Relaxed structures: W2MoGe3Si3

Biaxial strain was applied to W2MoGe3Si3 in the (001) plane. Positive strain is tensile. Indices refer to the conventional cell of the ordered crystal (Cm). The atoms and the rest of the lattice relaxed, so that the only stress is the imposed one.

W2MoGe3Si3 (Cm), -1.5% biaxial strain in the (001) plane, relaxed in PBE (VASP):
{"group": "Cm", "cell": {"a": 12.142, "b": 4.578, "c": 4.679, "beta": 100.85}, "sites": [["Ge", "2a", 0.0586, 0.5, 0.7798], ["Ge", "2a", 0.3879, 0.5, 0.4503], ["Ge", "2a", 0.4431, 0, 0.2167], ["Mo", "2a", 0.1683, 0.5, 0.3328], ["Si", "2a", 0.1146, 0, 0.5486], ["Si", "2a", 0.2189, 0, 0.1122], ["Si", "2a", 0.2785, 0.5, 0.8878], ["W", "2a", 0.0019, 0, 0.0003], ["W", "2a", 0.3283, 0, 0.6715]]}

W2MoGe3Si3 (Cm), -0.75% biaxial strain in the (001) plane, relaxed in PBE (VASP):
{"group": "Cm", "cell": {"a": 12.234, "b": 4.613, "c": 4.665, "beta": 100.93}, "sites": [["Ge", "2a", 0.0585, 0.5, 0.7801], ["Ge", "2a", 0.3877, 0.5, 0.4503], ["Ge", "2a", 0.4432, 0, 0.2165], ["Mo", "2a", 0.1685, 0.5, 0.3332], ["Si", "2a", 0.1148, 0, 0.5487], ["Si", "2a", 0.2187, 0, 0.1124], ["Si", "2a", 0.2785, 0.5, 0.8873], ["W", "2a", 0.0021, 0, 0.0006], ["W", "2a", 0.328, 0, 0.6709]]}

W2MoGe3Si3 (Cm), +0.75% biaxial strain in the (001) plane, relaxed in PBE (VASP):
{"group": "Cm", "cell": {"a": 12.419, "b": 4.682, "c": 4.641, "beta": 101.07}, "sites": [["Ge", "2a", 0.0585, 0.5, 0.7807], ["Ge", "2a", 0.3873, 0.5, 0.4502], ["Ge", "2a", 0.4433, 0, 0.216], ["Mo", "2a", 0.1688, 0.5, 0.3337], ["Si", "2a", 0.1152, 0, 0.549], ["Si", "2a", 0.2184, 0, 0.1127], ["Si", "2a", 0.2785, 0.5, 0.8865], ["W", "2a", 0.0025, 0, 0.0011], ["W", "2a", 0.3274, 0, 0.67]]}

W2MoGe3Si3 (Cm), +1.5% biaxial strain in the (001) plane, relaxed in PBE (VASP):
{"group": "Cm", "cell": {"a": 12.512, "b": 4.717, "c": 4.63, "beta": 101.13}, "sites": [["Ge", "2a", 0.0585, 0.5, 0.781], ["Ge", "2a", 0.3872, 0.5, 0.4502], ["Ge", "2a", 0.4434, 0, 0.2157], ["Mo", "2a", 0.169, 0.5, 0.334], ["Si", "2a", 0.1154, 0, 0.5491], ["Si", "2a", 0.2183, 0, 0.1127], ["Si", "2a", 0.2785, 0.5, 0.8862], ["W", "2a", 0.0027, 0, 0.0014], ["W", "2a", 0.3271, 0, 0.6695]]}

W2MoGe3Si3 (Cm), +1.5% biaxial strain in the (001) plane, other dimensions held, relaxed in PBE (VASP):
{"group": "Cm", "cell": {"a": 12.512, "b": 4.717, "c": 4.655, "beta": 101.16}, "sites": [["Ge", "2a", 0.0585, 0.5, 0.7812], ["Ge", "2a", 0.3872, 0.5, 0.4506], ["Ge", "2a", 0.4434, 0, 0.2154], ["Mo", "2a", 0.1689, 0.5, 0.3339], ["Si", "2a", 0.1154, 0, 0.5487], ["Si", "2a", 0.2183, 0, 0.113], ["Si", "2a", 0.2786, 0.5, 0.8859], ["W", "2a", 0.0027, 0, 0.0014], ["W", "2a", 0.3271, 0, 0.6698]]}
